Computed properties of AuAlPCl (P3m1)

AuAlPCl was built from AgAlPCl (P3m1; itself made from MnSe by substitution) by replacing Ag by Au.

Method
Structure relaxed by rev-vdW-DF2 in the program VASP. Also run on that structure: r2SCAN (GPAW). Relaxed separately: LDA (GPAW).

Computing times, on virtual CPUs of a shared server
Method | k-points | One run
rev-vdW-DF2 (VASP) | 11×11×6 | not given
LDA (GPAW) | 11×11×6 | 1.7 min on 2 CPUs
r2SCAN (GPAW) | 11×11×6 | 3.3 min on 2 CPUs
One run is the wall time to compute the 4-atom cell from scratch, at fixed geometry with those k-points, plus any analysis of its bands, orbitals and charges, which differs between methods.

A machine-learned potential finds that this structure, once disturbed, distorts and gains at least 250 meV per atom. The density of states is a broadened average over interpolated bands, and can be 20% or more from the value at the Fermi level itself. The formation energy's elemental references include orthorhombic P. The Fermi velocity is from interpolated bands, which at times puts it 10 to 20% too low.

Structure
The crystal is trigonal (P3m1). Its primitive cell in fractional coordinates:
a, b, c = 4.135, 4.135, 6.801 Å; α, β, γ = 90°, 90°, 120°
Al 0 0 0.5572
P 0 0 0.8977
Cl 0.6667 0.3333 0.3987
Au 0.6667 0.3333 0.8983

Properties
Property | rev-vdW-DF2 | r2SCAN | LDA
Formation energy (eV/atom) | −0.167 | n/a | −0.188
Volume per atom (Å³) | 25.17 | n/a | 23.71
Density of states at E_F (states/eV per atom) | 0.38 | 0.33 | 0.37
Mean Fermi velocity (10⁵ m/s) | 4.2 | 4.7 | 4.2

It has no band gap in rev-vdW-DF2.